Relaxed structures: InGaO3

Biaxial strain was applied to InGaO3 in the (0001) plane. Positive strain is tensile. The atoms and the rest of the lattice relaxed, so that the only stress is the imposed one.

InGaO3 (R3c), -0.8% biaxial strain in the (0001) plane, relaxed in PBEsol:
{"group": "R3c", "cell": {"a": 5.219, "c": 13.899}, "sites": [["Ga", "6a", 0, 0, 0.1463], ["In", "6a", 0, 0, 0.3631], ["O", "18b", 0.0178, 0.3891, 0.9135]]}

InGaO3 (R3c), +0.8% biaxial strain in the (0001) plane, relaxed in PBEsol:
{"group": "R3c", "cell": {"a": 5.303, "c": 13.704}, "sites": [["Ga", "6a", 0, 0, 0.1451], ["In", "6a", 0, 0, 0.3642], ["O", "18b", 0.0182, 0.3882, 0.9136]]}

InGaO3 (R3c), +1.6% biaxial strain in the (0001) plane, relaxed in PBEsol:
{"group": "R3c", "cell": {"a": 5.346, "c": 13.612}, "sites": [["Ga", "6a", 0, 0, 0.3554], ["In", "6a", 0, 0, 0.1353], ["O", "18b", 0.0544, 0.3516, 0.4197]]}

InGaO3 (R3c), +1.6% biaxial strain in the (0001) plane, other dimensions held, relaxed in PBEsol:
{"group": "R3c", "cell": {"a": 5.346, "c": 13.8}, "sites": [["Ga", "6a", 0, 0, 0.3554], ["In", "6a", 0, 0, 0.1367], ["O", "18b", 0.0538, 0.3516, 0.4193]]}
